Relaxed structures: ZrMoN2

Films of ZrMoN2 with (10-10) faces were cut to different thicknesses. Each has the bulk's composition, and bare surfaces. The in-plane lattice was held at the bulk's, and all atoms relaxed.

The (10-10) surface of ZrMoN2 (P31m), 6.0 Å film, relaxed in r2SCAN:
16
Lattice="5.2614 0 0 0 5.8585 0 0 0 17.5242" pbc="T T F"
Zr 2.582 0.125 6.378
N 0.585 0.082 6.59
N 0.752 2.78 6.623
Mo 2.559 2.915 6.557
Zr 0.003 4.394 7.899
Mo 0.002 1.436 8.026
N 3.607 0.07 8.205
N 3.618 2.848 8.183
N 0.976 0.07 9.319
N 0.987 2.848 9.341
Mo 2.633 1.436 9.498
Zr 2.634 4.394 9.625
N 3.216 0.082 10.935
N 3.383 2.78 10.901
Mo 5.19 2.915 10.967
Zr 5.212 0.125 11.146

The (10-10) surface of ZrMoN2 (P31m), 6.0 Å film, relaxed in PBEsol:
16
Lattice="5.2241 0 0 0 5.8233 0 0 0 17.5242" pbc="T T F"
Zr 2.562 0.09 6.427
N 0.559 0.095 6.588
N 0.717 2.767 6.616
Mo 2.532 2.913 6.597
Zr 0.017 4.364 7.918
Mo 0.019 1.431 8.014
N 3.601 0.085 8.229
N 3.603 2.817 8.205
N 0.989 0.085 9.296
N 0.991 2.817 9.319
Mo 2.631 1.431 9.51
Zr 2.63 4.364 9.606
N 3.171 0.095 10.936
N 3.329 2.767 10.908
Mo 5.144 2.913 10.927
Zr 5.174 0.09 11.097

The (10-10) surface of ZrMoN2 (P31m), 10.6 Å film, relaxed in r2SCAN:
28
Lattice="5.2614 0 0 0 5.8585 0 0 0 22.0483" pbc="T T F"
Zr 2.582 0.141 6.395
N 0.585 0.097 6.548
N 0.746 2.787 6.584
Mo 2.558 2.919 6.578
Zr 0.009 4.387 7.868
Mo 0.024 1.439 7.992
N 3.639 0.095 8.237
N 3.643 2.833 8.212
N 1.04 0.059 9.206
N 0.995 2.864 9.303
Mo 2.61 1.452 9.501
Zr 2.625 4.369 9.501
N 3.125 0.07 11.024
N 3.246 2.851 11.024
Mo 5.251 2.934 11.024
Zr 5.252 5.854 11.024
Mo 2.61 1.452 12.548
Zr 2.625 4.369 12.547
N 0.995 2.864 12.746
N 1.04 0.059 12.842
N 3.639 0.095 13.811
N 3.643 2.833 13.837
Mo 0.024 1.439 14.056
Zr 0.009 4.387 14.181
N 0.585 0.097 15.5
N 0.746 2.787 15.465
Mo 2.558 2.919 15.47
Zr 2.582 0.141 15.653

The (10-10) surface of ZrMoN2 (P31m), 10.6 Å film, relaxed in PBEsol:
28
Lattice="5.2241 0 0 0 5.8233 0 0 0 22.0483" pbc="T T F"
Zr 2.568 0.124 6.444
N 0.569 0.107 6.561
N 0.719 2.774 6.606
Mo 2.541 2.895 6.627
Zr 0.014 4.362 7.89
Mo 0.027 1.435 8.001
N 3.623 0.099 8.272
N 3.624 2.813 8.252
N 1.039 0.067 9.209
N 0.989 2.839 9.311
Mo 2.596 1.444 9.513
Zr 2.606 4.345 9.509
Zr 5.215 0.006 11.024
N 3.096 0.073 11.024
N 3.215 2.829 11.024
Mo 5.212 2.903 11.024
Mo 2.596 1.444 12.535
Zr 2.606 4.345 12.539
N 0.989 2.839 12.737
N 1.039 0.067 12.84
N 3.623 0.099 13.776
N 3.624 2.813 13.796
Mo 0.027 1.435 14.047
Zr 0.014 4.362 14.158
N 0.719 2.774 15.442
Mo 2.541 2.895 15.421
N 0.569 0.107 15.487
Zr 2.568 0.124 15.604

The (10-10) surface of ZrMoN2 (P31m), 15.1 Å film, relaxed in r2SCAN:
40
Lattice="5.2614 0 0 0 5.8585 0 0 0 26.5725" pbc="T T F"
Zr 2.581 0.142 6.374
N 0.586 0.1 6.538
N 0.743 2.788 6.573
Mo 2.555 2.923 6.561
Zr 0.006 4.392 7.853
Mo 0.018 1.443 7.982
N 3.632 0.098 8.217
N 3.639 2.838 8.193
N 1.033 0.059 9.202
N 0.991 2.873 9.291
Mo 2.605 1.455 9.48
Zr 2.623 4.371 9.483
N 3.13 0.08 10.997
N 3.249 2.851 11.004
Mo 5.257 2.927 11.017
Zr 5.258 5.857 11.024
Mo 2.641 1.457 12.522
Zr 2.636 4.362 12.527
N 1.016 2.839 12.755
N 1.077 0.087 12.862
N 3.707 0.087 13.71
N 3.647 2.839 13.818
Zr 0.005 4.362 14.045
Mo 0.01 1.457 14.05
Zr 2.627 5.857 15.548
N 0.499 0.08 15.575
N 0.618 2.851 15.568
Mo 2.626 2.927 15.555
Mo 5.236 1.455 17.092
Zr 5.254 4.371 17.089
N 3.622 2.873 17.282
N 3.664 0.059 17.371
N 1.002 0.098 18.355
N 1.008 2.838 18.379
Mo 2.649 1.443 18.59
Zr 2.637 4.392 18.72
N 3.217 0.1 20.034
N 3.374 2.788 20
Mo 5.186 2.923 20.012
Zr 5.212 0.142 20.199

The (10-10) surface of ZrMoN2 (P31m), 15.1 Å film, relaxed in PBEsol:
40
Lattice="5.2241 0 0 0 5.8233 0 0 0 26.5725" pbc="T T F"
Zr 2.567 0.131 6.437
N 0.568 0.109 6.568
N 0.717 2.773 6.611
Mo 2.538 2.9 6.626
Zr 0.012 4.365 7.894
Mo 0.022 1.436 8.008
N 3.622 2.816 8.249
N 3.618 0.102 8.267
N 1.032 0.066 9.22
N 0.987 2.847 9.315
Mo 2.59 1.447 9.509
Zr 2.606 4.347 9.507
Zr 5.221 0.008 11.039
N 3.1 0.083 11.014
N 3.22 2.83 11.022
Mo 5.219 2.896 11.035
Mo 2.621 1.45 12.527
Zr 2.616 4.34 12.531
N 1.009 2.82 12.763
N 1.071 0.09 12.872
N 3.683 0.09 13.7
N 3.621 2.82 13.81
Mo 0.009 1.45 14.045
Zr 0.004 4.34 14.042
Zr 2.609 0.008 15.534
Mo 2.607 2.896 15.538
N 0.488 0.083 15.558
N 0.608 2.83 15.551
Mo 5.203 1.447 17.064
Zr 5.218 4.347 17.066
N 3.599 2.847 17.258
N 3.644 0.066 17.353
N 1.006 0.102 18.305
N 1.01 2.816 18.324
Mo 2.634 1.436 18.564
Zr 2.624 4.365 18.678
Mo 5.15 2.9 19.947
N 3.18 0.109 20.004
N 3.329 2.773 19.962
Zr 5.18 0.131 20.135
